Relaxed structures: MoGeSi

Films of MoGeSi were cut with (100) or (101) faces. Each has the bulk's composition, and bare surfaces. Indices refer to the conventional cell of the ordered crystal (P4/nmm). The in-plane lattice was held at the bulk's, and all atoms relaxed.

MoGeSi (P4/nmm), relaxed in r2SCAN:
{"group": "P4/nmm", "origin": 2, "cell": {"a": 3.421, "c": 7.686}, "sites": [["Ge", "2c", 0.25, 0.25, 0.3962], ["Mo", "2c", 0.25, 0.25, 0.7544], ["Si", "2a", 0.25, 0.75, 0]]}

MoGeSi (P4/nmm), relaxed in PBEsol:
{"group": "P4/nmm", "origin": 2, "cell": {"a": 3.404, "c": 7.653}, "sites": [["Ge", "2c", 0.25, 0.25, 0.3959], ["Mo", "2c", 0.25, 0.25, 0.7539], ["Si", "2a", 0.25, 0.75, 0]]}

The (100) surface of MoGeSi (P4/nmm), 13.6 Å film, relaxed in r2SCAN:
24
Lattice="3.421 0 0 0 7.6864 0 0 0 24.916" pbc="T T F"
Si 1.71 7.606 6.42
Mo 0 5.808 6.604
Ge 0 3.186 6.671
Si 0 0.012 8.119
Mo 1.71 1.89 8.222
Ge 1.71 4.655 8.2
Ge 0 3.059 9.896
Mo 0 5.799 9.914
Si 1.71 7.682 9.875
Mo 1.71 1.884 11.606
Ge 1.71 4.635 11.629
Si 0 7.686 11.6
Si 1.71 0.001 13.316
Ge 0 3.051 13.287
Mo 0 5.802 13.31
Si 0 0.005 15.041
Mo 1.71 1.887 15.002
Ge 1.71 4.628 15.02
Ge 0 3.031 16.716
Mo 0 5.797 16.694
Si 1.71 7.674 16.797
Ge 1.71 4.501 18.245
Mo 1.71 1.879 18.312
Si 0 0.081 18.496

The (100) surface of MoGeSi (P4/nmm), 13.6 Å film, relaxed in PBEsol:
24
Lattice="3.4045 0 0 0 7.6529 0 0 0 24.916" pbc="T T F"
Si 1.702 7.577 6.433
Mo 0 5.773 6.634
Ge 0 3.167 6.696
Si 0 0.012 8.138
Mo 1.702 1.881 8.246
Ge 1.702 4.635 8.229
Ge 0 3.044 9.909
Mo 0 5.772 9.925
Si 1.702 7.648 9.885
Mo 1.702 1.88 11.608
Ge 1.702 4.619 11.63
Si 0 7.652 11.603
Si 1.702 0.001 13.313
Ge 0 3.034 13.286
Mo 0 5.773 13.308
Si 0 0.005 15.031
Mo 1.702 1.881 14.991
Ge 1.702 4.609 15.007
Ge 0 3.018 16.687
Mo 0 5.772 16.67
Si 1.702 7.641 16.778
Ge 1.702 4.486 18.22
Mo 1.702 1.88 18.282
Si 0 0.076 18.483

The (101) surface of MoGeSi (P4/nmm), 12.4 Å film, relaxed in r2SCAN:
24
Lattice="8.4133 0 0 0 3.421 0 0 0 24.5348" pbc="T T F"
Si 7.667 1.71 6.708
Ge 2.83 1.71 6.755
Mo 0.986 0 7.621
Mo 5.28 1.71 7.654
Si 6.99 0 8.291
Ge 3.561 0 8.708
Ge 1.372 1.71 9.602
Si 6.329 1.71 9.899
Mo 8.043 0 10.697
Mo 3.896 1.71 10.737
Si 5.636 0 11.479
Ge 2.135 0 11.828
Ge 0.024 1.71 12.707
Si 4.935 1.71 13.056
Mo 6.675 0 13.798
Mo 2.529 1.71 13.837
Si 4.243 0 14.636
Ge 0.786 0 14.933
Ge 7.01 1.71 15.827
Si 3.581 1.71 16.244
Mo 5.292 0 16.881
Mo 1.172 1.71 16.914
Si 2.904 0 17.826
Ge 7.741 0 17.78

The (101) surface of MoGeSi (P4/nmm), 12.4 Å film, relaxed in PBEsol:
24
Lattice="8.376 0 0 0 3.4045 0 0 0 24.5348" pbc="T T F"
Si 7.635 1.702 6.718
Ge 2.803 1.702 6.771
Mo 0.971 0 7.65
Mo 5.238 1.702 7.671
Si 6.953 0 8.303
Ge 3.534 0 8.737
Ge 1.361 1.702 9.618
Si 6.298 1.702 9.906
Mo 8.007 0 10.704
Mo 3.874 1.702 10.746
Si 5.609 0 11.481
Ge 2.127 0 11.831
Ge 0.022 1.702 12.704
Si 4.915 1.702 13.054
Mo 6.65 0 13.789
Mo 2.518 1.702 13.83
Si 4.227 0 14.629
Ge 0.788 0 14.917
Ge 6.991 1.702 15.798
Si 3.572 1.702 16.232
Mo 5.287 0 16.864
Mo 1.177 1.702 16.885
Si 2.889 0 17.817
Ge 7.722 0 17.764
